Relaxed structures: AuAlTe2

In AuAlTe2, every Te atom was replaced by S or Se. Each began in the structure of AuAlTe2, and the atoms and the lattice relaxed within its symmetry.

AuAlTe2 (P-3m1), unstable to distortion according to a learned potential, relaxed in PBEsol (Quantum ESPRESSO):
{"group": "P-3m1", "cell": {"a": 4.004, "c": 6.867}, "sites": [["Al", "1a", 0, 0, 0], ["Au", "1b", 0, 0, 0.5], ["Te", "2d", "1/3", "2/3", 0.243]]}

AuAlTe2 (P-3m1), unstable to distortion according to a learned potential, relaxed in LDA (GPAW):
{"group": "P-3m1", "cell": {"a": 3.974, "c": 6.803}, "sites": [["Al", "1a", 0, 0, 0], ["Au", "1b", 0, 0, 0.5], ["Te", "2d", "1/3", "2/3", 0.2447]]}

AuAlTe2 (P-3m1), unstable to distortion according to a learned potential, relaxed in LAK (VASP):
{"group": "P-3m1", "cell": {"a": 4.095, "c": 7.161}, "sites": [["Al", "1a", 0, 0, 0], ["Au", "1b", 0, 0, 0.5], ["Te", "2d", "1/3", "2/3", 0.2267]]}

AuAlS2 (P-3m1), unstable to distortion according to a learned potential, relaxed in PBEsol (Quantum ESPRESSO):
{"group": "P-3m1", "cell": {"a": 3.471, "c": 6.514}, "sites": [["Al", "1a", 0, 0, 0], ["Au", "1b", 0, 0, 0.5], ["S", "2d", "1/3", "2/3", 0.2093]]}

AuAlS2 (P-3m1), unstable to distortion according to a learned potential, relaxed in LDA (GPAW):
{"group": "P-3m1", "cell": {"a": 3.449, "c": 6.481}, "sites": [["Al", "1a", 0, 0, 0], ["Au", "1b", 0, 0, 0.5], ["S", "2d", "1/3", "2/3", 0.2092]]}

AuAlS2 (P-3m1), unstable to distortion according to a learned potential, relaxed in LAK (VASP):
{"group": "P-3m1", "cell": {"a": 3.501, "c": 6.976}, "sites": [["Al", "1a", 0, 0, 0], ["Au", "1b", 0, 0, 0.5], ["S", "2d", "1/3", "2/3", 0.1905]]}

AuAlSe2 (P-3m1), unstable to distortion according to a learned potential, relaxed in PBEsol (Quantum ESPRESSO):
{"group": "P-3m1", "cell": {"a": 3.721, "c": 6.533}, "sites": [["Al", "1a", 0, 0, 0], ["Au", "1b", 0, 0, 0.5], ["Se", "2d", "1/3", "2/3", 0.2234]]}

AuAlSe2 (P-3m1), unstable to distortion according to a learned potential, relaxed in LDA (GPAW):
{"group": "P-3m1", "cell": {"a": 3.696, "c": 6.497}, "sites": [["Al", "1a", 0, 0, 0], ["Au", "1b", 0, 0, 0.5], ["Se", "2d", "1/3", "2/3", 0.2233]]}

AuAlSe2 (P-3m1), unstable to distortion according to a learned potential, relaxed in LAK (VASP):
{"group": "P-3m1", "cell": {"a": 3.735, "c": 7.065}, "sites": [["Al", "1a", 0, 0, 0], ["Au", "1b", 0, 0, 0.5], ["Se", "2d", "1/3", "2/3", 0.2017]]}
